Tetragonal TaCoNi2 from first principles

The starting structure is a calculated one from the Alexandria database (agm003178367).

Method
r2SCAN: meta-GGA DFT (our DFT code), gave the structure
HSE06: hybrid DFT (our DFT code), at the r2SCAN geometry
PBEsol: plane-wave DFT (our DFT code), relaxed for itself
SevenNet-l3i5: machine-learned potential, relaxed for itself

Computing times, on virtual CPUs of a shared AMD EPYC server
Method | k-points | One run
r2SCAN (our DFT code) | 14×14×14 | 76 s on 1 CPU
r2SCAN (VASP) | 14×14×14 | not given
PBEsol (our DFT code) | 14×14×14 | 57 s on 1 CPU
MS-PBEl (VASP) | 14×14×14 | not given
r2SCAN (our DFT code, second run) | 14×14×14 | 45 s on 1 CPU
HSE06 (our DFT code) | 13×13×13 | 68 s on 12 CPUs
SevenNet-l3i5 | n/a | under 1 s on 1 CPU
One run is the wall time to compute the 4-atom cell from scratch, at fixed geometry with those k-points, plus any analysis of its bands, orbitals and charges, which differs between methods.

The properties listed below are for a state with no moment on Co or Ni. The Fermi velocity is from interpolated bands, which at times puts it 10 to 20% too low. HSE06 tends to make a metal's bands too wide and its moments too large, so a GGA is often nearer to measurement. The density of states is a broadened average over interpolated bands, and can be 20% or more from the value at the Fermi level itself.

Properties
Property | r2SCAN | HSE06 | PBEsol | SevenNet-l3i5
Formation energy (eV/atom) | −0.194 | n/a | −0.296 | −0.325
Volume per atom (Å³) | 11.94 | n/a | 11.84 | 12.40
Bulk modulus (GPa) | n/a | n/a | 252 | 209
Density of states at E_F (states/eV per atom) | 0.82 | 0.45 | 0.94 | n/a
Shear modulus (GPa) | n/a | n/a | 105 | 55
Debye temperature from elasticity (K) | n/a | n/a | 424 | 310
Highest phonon at Γ (cm⁻¹) | n/a | n/a | 243 | 233
Mean Fermi velocity (10⁵ m/s) | 2.5 | 4.8 | 2.1 | n/a

It has no band gap in r2SCAN, and the states at the Fermi level are mainly Ni d and Co d. It has none in HSE06 either.

Stability
At 0 K, PBEsol finds no imaginary vibration at the zone centre.

Structure
The crystal is tetragonal (I-4m2). Its primitive cell in POSCAR format:
TaCoNi2
1.0
-1.8164 1.8164 3.6198
1.8164 -1.8164 3.6198
1.8164 1.8164 -3.6198
Co Ni Ta
1 2 1
Direct
0.25 0.75 0.5
0.5 0.5 0
0.75 0.25 0.5
0 0 0